Relaxed structures: Nb2AlC

One point defect at a time was put into Nb2AlC: C vacancy; Al vacancy; H interstitial. The perfect cell has 32 atoms. Its lattice was held, and the atoms relaxed.

A neutral C vacancy in Nb2AlC (P63/mmc), 32-atom cell, relaxed in PBE (Quantum ESPRESSO):
{"group": "P-3m1", "cell": {"a": 6.233, "c": 13.931}, "sites": [["Al", "2d", "1/3", "2/3", 0.2489], ["Al", "6i", 0.1668, 0.3335, 0.7498], ["C", "1b", 0, 0, 0.5], ["C", "3e", 0, 0.5, 0], ["C", "3f", 0, 0.5, 0.5], ["Nb", "2d", "1/3", "2/3", 0.5885], ["Nb", "2d", "1/3", "2/3", 0.9124], ["Nb", "6i", 0.1667, 0.3335, 0.4107], ["Nb", "6i", 0.1672, 0.3345, 0.0896]]}

A neutral H interstitial in Nb2AlC (P63/mmc), 32-atom cell, relaxed in PBE (Quantum ESPRESSO):
{"group": "P3m1", "cell": {"a": 6.233, "c": 13.931}, "sites": [["Al", "1a", 0, 0, 0.7503], ["Al", "1c", "2/3", "1/3", 0.2497], ["Al", "3d", 0.16, 0.32, 0.248], ["Al", "3d", 0.5002, 0.0003, 0.75], ["C", "1b", "1/3", "2/3", 0.5038], ["C", "1b", "1/3", "2/3", 0.9999], ["C", "3d", 0.3336, 0.1668, 0.5002], ["C", "3d", 0.3343, 0.1672, 0.9995], ["H", "1b", "1/3", "2/3", 0.3339], ["Nb", "1a", 0, 0, 0.0867], ["Nb", "1a", 0, 0, 0.4124], ["Nb", "1c", "2/3", "1/3", 0.5886], ["Nb", "1c", "2/3", "1/3", 0.9107], ["Nb", "3d", 0.0005, 0.5002, 0.0893], ["Nb", "3d", 0.0022, 0.5011, 0.4109], ["Nb", "3d", 0.1662, 0.3323, 0.5894], ["Nb", "3d", 0.1669, 0.3338, 0.9107]]}
